Trigonal CuScTe2 from first principles

This crystal was modelled from CuInTe2 (Cm; itself made from GeTe by substitution) by replacing In by Sc.

Method
The geometry is from PBE (GPAW, 550 eV cutoff) under symmetry constraints. Single-point runs followed with rSCAN (GPAW). Values from the machine-learned potential PET-OMAD-S follow a separate relaxation.

Computing times, on virtual CPUs of a shared server
Method | k-points | One run
PBE (GPAW) | 11×11×6 | 3.6 min on 2 CPUs
rSCAN (GPAW) | 11×11×6 | 5 min on 6 CPUs
PET-OMAD-S | n/a | under 1 s on 1 CPU
One run is the wall time to compute the 4-atom cell from scratch, at fixed geometry with those k-points, plus any analysis of its bands, orbitals and charges, which differs between methods.

A machine-learned potential finds that this structure, once disturbed, distorts and gains at least 154 meV per atom. Spin-orbit coupling is left out of the properties listed below, though the crystal holds Te.

Properties
Property | Method and value
Band gap (eV) | PBE gives 0.00, rSCAN gives 0.16
Formation energy (eV/atom) | PBE gives −0.624, PET-OMAD-S gives −0.626
Volume per atom (Å³) | PBE gives 24.38, PET-OMAD-S gives 23.20
Bulk modulus (GPa) | PET-OMAD-S gives 65
Shear modulus (GPa) | PET-OMAD-S gives 23
Debye temperature from elasticity (K) | PET-OMAD-S gives 220
Highest TO phonon at Γ (cm⁻¹) | PBE gives 212, PET-OMAD-S gives 222

It has no band gap in PBE.

Stability
At 0 K, PBE finds it unstable, with imaginary vibration at the zone centre (down to 26i cm⁻¹), though local-orbital PBE in the program CP2K finds no imaginary vibration at the zone centre.

Structure
The crystal is trigonal (R-3m). Its primitive cell in extended XYZ format, in Å:
4
Lattice="1.1733 -2.0532 3.3572 1.1733 2.0532 3.3572 -7.0867 0 -0.0348" pbc="T T T"
Cu 0 0 0.106
Sc -2.37 0 3.445
Te -4.809 0 1.786
Te 0.068 0 5.105

Sc has 6 Te at 2.95 Å; Cu has 6 Te at 2.85 Å.